Relaxed structures: LuVO4

In LuVO4, a fraction x of the V atoms was replaced by Nb. Every composition used one cell of 12 atoms with 2 of these sites, and the atoms and the lattice relaxed.

Lu2NbVO8 (I-4), relaxed in HSE06 (VASP):
{"group": "I-4", "cell": {"a": 5.076, "c": 10.963}, "sites": [["Lu", "2a", 0, 0, 0], ["Lu", "2d", 0, 0.5, 0.75], ["Nb", "2c", 0, 0.5, 0.25], ["O", "8g", 0.1626, 0.2285, 0.1652], ["O", "8g", 0.1643, 0.7656, 0.5837], ["V", "2b", 0, 0, 0.5]]}

Lu2NbVO8 (I-4), relaxed in r2SCAN (VASP):
{"group": "I-4", "cell": {"a": 5.075, "c": 10.912}, "sites": [["Lu", "2a", 0, 0, 0], ["Lu", "2d", 0, 0.5, 0.75], ["Nb", "2c", 0, 0.5, 0.25], ["O", "8g", 0.1658, 0.7723, 0.1642], ["O", "8g", 0.1678, 0.2354, 0.5849], ["V", "2b", 0, 0, 0.5]]}

Lu2NbVO8 (I-4), relaxed in BEEF-vdW (VASP):
{"group": "I-4", "cell": {"a": 5.128, "c": 11.105}, "sites": [["Lu", "2a", 0, 0, 0], ["Lu", "2d", 0, 0.5, 0.75], ["Nb", "2c", 0, 0.5, 0.25], ["O", "8g", 0.1626, 0.2279, 0.1655], ["O", "8g", 0.1642, 0.762, 0.5834], ["V", "2b", 0, 0, 0.5]]}
